Relaxed structures: CoNiSi2

Films of CoNiSi2 with (001) faces were cut to different thicknesses. Each has the bulk's composition, and bare surfaces. The in-plane lattice was held at the bulk's, and all atoms relaxed.

The (001) surface of CoNiSi2 (P21), 4.4 Å film, relaxed in PBEsol (GPAW):
8
Lattice="4.4233 0 0 0 4.4311 0 0 0 16.1271" pbc="T T F"
Si 3.937 2.902 6.656
Ni 1.755 3.767 6.741
Si 1.763 1.543 7.172
Co 3.981 0.65 7.363
Co 0.48 2.865 8.764
Si 2.698 3.758 8.955
Ni 2.705 1.552 9.386
Si 0.523 0.687 9.472

The (001) surface of CoNiSi2 (P21), 8.8 Å film, relaxed in PBEsol (GPAW):
16
Lattice="4.4233 0 0 0 4.4311 0 0 0 20.5497" pbc="T T F"
Si 3.944 2.918 6.581
Ni 1.715 3.771 6.661
Si 1.746 1.553 7.152
Co 3.934 0.669 7.435
Si 2.655 3.726 8.737
Co 0.473 2.842 8.787
Si 0.431 0.668 9.539
Ni 2.66 1.577 9.627
Ni 1.819 3.792 10.923
Si 4.049 2.883 11.011
Co 4.007 0.626 11.763
Si 1.825 1.511 11.812
Co 0.546 2.885 13.115
Si 2.734 3.769 13.398
Ni 2.764 1.556 13.889
Si 0.536 0.703 13.968
